Relaxed structures: Mg3Sc4Rh

Films of Mg3Sc4Rh with (110) faces were cut to different thicknesses. Each has the bulk's composition, and bare surfaces. Indices refer to the conventional cell of the ordered crystal (P4/mmm). The in-plane lattice was held at the bulk's, and all atoms relaxed.

Mg3Sc4Rh (P4/mmm), spin-polarized, relaxed in PBEsol:
{"group": "P4/mmm", "cell": {"a": 3.258, "c": 15.931}, "sites": [["Mg", "1c", 0.5, 0.5, 0], ["Mg", "2h", 0.5, 0.5, 0.2663], ["Rh", "1d", 0.5, 0.5, 0.5], ["Sc", "2g", 0, 0, 0.1347], ["Sc", "2g", 0, 0, 0.4042]]}

The (110) surface of Mg3Sc4Rh (P4/mmm), 4.6 Å film, spin-polarized, relaxed in r2SCAN:
16
Lattice="16.0826 0 0 0 4.646 0 0 0 15.3037" pbc="T T F"
Sc 6.558 2.323 6.506
Sc 9.525 2.323 6.506
Mg 0 0 6.616
Mg 4.37 0 6.61
Mg 11.712 0 6.61
Sc 2.204 2.323 6.604
Sc 13.879 2.323 6.604
Rh 8.041 0 6.692
Rh 8.041 2.323 8.612
Sc 2.204 0 8.7
Sc 13.879 0 8.7
Mg 0 2.323 8.688
Mg 4.37 2.323 8.694
Mg 11.712 2.323 8.694
Sc 6.558 0 8.798
Sc 9.525 0 8.798

The (110) surface of Mg3Sc4Rh (P4/mmm), 4.6 Å film, spin-polarized, relaxed in PBEsol:
16
Lattice="15.9299 0 0 0 4.6074 0 0 0 15.3037" pbc="T T F"
Sc 6.488 2.304 6.517
Sc 9.442 2.304 6.517
Mg 0 0 6.588
Mg 4.315 0 6.598
Mg 11.615 0 6.598
Sc 2.172 2.304 6.619
Sc 13.758 2.304 6.619
Rh 7.965 0 6.703
Rh 7.965 2.304 8.6
Sc 2.172 0 8.684
Sc 13.758 0 8.684
Mg 0 2.304 8.716
Mg 4.315 2.304 8.706
Mg 11.615 2.304 8.706
Sc 6.488 0 8.787
Sc 9.442 0 8.787

The (110) surface of Mg3Sc4Rh (P4/mmm), 6.9 Å film, spin-polarized, relaxed in r2SCAN:
24
Lattice="16.0826 0 0 0 4.646 0 0 0 17.6074" pbc="T T F"
Mg 4.348 0 6.517
Mg 11.734 0 6.517
Sc 6.562 2.323 6.456
Sc 9.52 2.323 6.456
Mg 0 0 6.621
Sc 2.202 2.323 6.618
Sc 13.881 2.323 6.618
Rh 8.041 0 6.69
Sc 2.276 0 8.804
Sc 6.527 0 8.804
Sc 9.555 0 8.804
Sc 13.806 0 8.804
Mg 0 2.323 8.804
Mg 4.385 2.323 8.804
Rh 8.041 2.323 8.804
Mg 11.697 2.323 8.804
Rh 8.041 0 10.917
Mg 0 0 10.986
Sc 2.202 2.323 10.99
Sc 13.881 2.323 10.99
Mg 4.348 0 11.091
Mg 11.734 0 11.091
Sc 6.562 2.323 11.151
Sc 9.52 2.323 11.151

The (110) surface of Mg3Sc4Rh (P4/mmm), 6.9 Å film, spin-polarized, relaxed in PBEsol:
24
Lattice="15.9299 0 0 0 4.6074 0 0 0 17.6074" pbc="T T F"
Mg 4.293 0 6.521
Mg 11.637 0 6.521
Sc 6.499 2.304 6.489
Sc 9.431 2.304 6.489
Mg 0 0 6.6
Sc 2.169 2.304 6.648
Sc 13.761 2.304 6.648
Rh 7.965 0 6.716
Sc 2.226 0 8.804
Sc 6.449 0 8.804
Sc 9.481 0 8.804
Sc 13.703 0 8.804
Mg 0 2.304 8.804
Mg 4.33 2.304 8.804
Rh 7.965 2.304 8.804
Mg 11.6 2.304 8.804
Rh 7.965 0 10.891
Mg 0 0 11.007
Sc 2.169 2.304 10.96
Sc 13.761 2.304 10.96
Mg 4.293 0 11.086
Mg 11.637 0 11.086
Sc 6.499 2.304 11.119
Sc 9.431 2.304 11.119

The (110) surface of Mg3Sc4Rh (P4/mmm), 9.2 Å film, spin-polarized, relaxed in r2SCAN:
32
Lattice="16.0826 0 0 0 4.646 0 0 0 19.9111" pbc="T T F"
Mg 4.311 0 6.522
Mg 11.772 0 6.522
Sc 2.144 2.323 6.543
Sc 6.556 2.323 6.469
Sc 9.526 2.323 6.469
Sc 13.939 2.323 6.543
Mg 0 0 6.565
Rh 8.041 0 6.727
Sc 2.2 0 8.782
Sc 6.503 0 8.793
Sc 9.58 0 8.793
Sc 13.882 0 8.782
Mg 0 2.323 8.797
Mg 4.303 2.323 8.751
Rh 8.041 2.323 8.786
Mg 11.78 2.323 8.751
Mg 0 0 11.114
Rh 8.041 0 11.125
Sc 2.2 2.323 11.129
Sc 6.503 2.323 11.118
Sc 9.58 2.323 11.118
Sc 13.882 2.323 11.129
Mg 4.303 0 11.16
Mg 11.78 0 11.16
Rh 8.041 2.323 13.184
Mg 0 2.323 13.346
Sc 2.144 0 13.369
Sc 6.556 0 13.442
Sc 9.526 0 13.442
Sc 13.939 0 13.369
Mg 4.311 2.323 13.389
Mg 11.772 2.323 13.389

The (110) surface of Mg3Sc4Rh (P4/mmm), 9.2 Å film, spin-polarized, relaxed in PBEsol:
32
Lattice="15.9299 0 0 0 4.6074 0 0 0 19.9111" pbc="T T F"
Mg 4.254 0 6.544
Mg 11.676 0 6.544
Sc 6.497 2.304 6.504
Sc 9.433 2.304 6.504
Mg 0 0 6.555
Sc 2.115 2.304 6.578
Sc 13.815 2.304 6.578
Rh 7.965 0 6.751
Sc 2.155 0 8.797
Sc 6.437 0 8.806
Sc 9.493 0 8.806
Sc 13.775 0 8.797
Mg 0 2.304 8.805
Mg 4.247 2.304 8.762
Rh 7.965 2.304 8.795
Mg 11.683 2.304 8.762
Mg 0 0 11.106
Mg 4.247 0 11.149
Rh 7.965 0 11.116
Mg 11.683 0 11.149
Sc 2.155 2.304 11.114
Sc 6.437 2.304 11.105
Sc 9.493 2.304 11.105
Sc 13.775 2.304 11.114
Rh 7.965 2.304 13.16
Sc 2.115 0 13.333
Sc 13.815 0 13.333
Sc 6.497 0 13.407
Sc 9.433 0 13.407
Mg 0 2.304 13.357
Mg 4.254 2.304 13.367
Mg 11.676 2.304 13.367

The (110) surface of Mg3Sc4Rh (P4/mmm), 11.5 Å film, spin-polarized, relaxed in r2SCAN:
40
Lattice="16.0826 0 0 0 4.646 0 0 0 22.2148" pbc="T T F"
Mg 0 0 6.53
Mg 4.319 0 6.519
Mg 11.764 0 6.519
Sc 2.149 2.323 6.518
Sc 6.564 2.323 6.468
Sc 9.519 2.323 6.468
Sc 13.934 2.323 6.518
Rh 8.041 0 6.732
Sc 2.177 0 8.761
Sc 6.5 0 8.798
Sc 9.582 0 8.798
Sc 13.905 0 8.761
Mg 0 2.323 8.786
Mg 4.286 2.323 8.753
Rh 8.041 2.323 8.815
Mg 11.796 2.323 8.753
Mg 0 0 11.107
Mg 4.263 0 11.107
Rh 8.041 0 11.107
Mg 11.82 0 11.107
Sc 2.182 2.323 11.107
Sc 6.492 2.323 11.107
Sc 9.59 2.323 11.107
Sc 13.901 2.323 11.107
Sc 6.5 0 13.417
Sc 9.582 0 13.417
Mg 0 2.323 13.428
Rh 8.041 2.323 13.4
Sc 2.177 0 13.454
Sc 13.905 0 13.454
Mg 4.286 2.323 13.462
Mg 11.796 2.323 13.462
Rh 8.041 0 15.483
Mg 0 0 15.685
Mg 4.319 0 15.696
Mg 11.764 0 15.696
Sc 2.149 2.323 15.697
Sc 6.564 2.323 15.747
Sc 9.519 2.323 15.747
Sc 13.934 2.323 15.697

The (110) surface of Mg3Sc4Rh (P4/mmm), 11.5 Å film, spin-polarized, relaxed in PBEsol:
40
Lattice="15.9299 0 0 0 4.6074 0 0 0 22.2148" pbc="T T F"
Mg 0 0 6.514
Mg 4.264 0 6.549
Mg 11.666 0 6.549
Sc 6.503 2.304 6.516
Sc 9.427 2.304 6.516
Sc 2.123 2.304 6.573
Sc 13.807 2.304 6.573
Rh 7.965 0 6.767
Sc 2.135 0 8.778
Sc 6.433 0 8.82
Sc 9.496 0 8.82
Sc 13.795 0 8.778
Mg 0 2.304 8.803
Mg 4.238 2.304 8.776
Rh 7.965 2.304 8.833
Mg 11.692 2.304 8.776
Mg 0 0 11.107
Mg 4.209 0 11.107
Rh 7.965 0 11.107
Mg 11.721 0 11.107
Sc 2.135 2.304 11.107
Sc 6.431 2.304 11.107
Sc 9.499 2.304 11.107
Sc 13.795 2.304 11.107
Sc 2.135 0 13.437
Sc 6.433 0 13.394
Sc 9.496 0 13.394
Sc 13.795 0 13.437
Mg 0 2.304 13.412
Mg 4.238 2.304 13.439
Rh 7.965 2.304 13.382
Mg 11.692 2.304 13.439
Rh 7.965 0 15.448
Sc 2.123 2.304 15.641
Sc 13.807 2.304 15.641
Mg 0 0 15.701
Mg 4.264 0 15.665
Mg 11.666 0 15.665
Sc 6.503 2.304 15.698
Sc 9.427 2.304 15.698
